Relaxed structures: GaN

In GaN, every Ga atom was replaced by Al, Sc or In. Each began in the structure of GaN, and the atoms and the lattice relaxed within its symmetry.

InN (F-43m), relaxed in PBEsol (Quantum ESPRESSO):
{"group": "F-43m", "cell": {"a": 4.978}, "sites": [["In", "4a", 0, 0, 0], ["N", "4c", 0.25, 0.25, 0.25]]}

ScN (F-43m), held on the lattice of GaN, relaxed in PBEsol (Quantum ESPRESSO):
{"group": "F-43m", "cell": {"a": 4.499}, "sites": [["N", "4d", 0.25, 0.25, 0.75], ["Sc", "4a", 0, 0, 0]]}

ScN (F-43m), held on the lattice of GaN, relaxed in r2SCAN (our DFT code):
{"group": "F-43m", "cell": {"a": 4.498}, "sites": [["N", "4c", 0.25, 0.25, 0.25], ["Sc", "4a", 0, 0, 0]]}
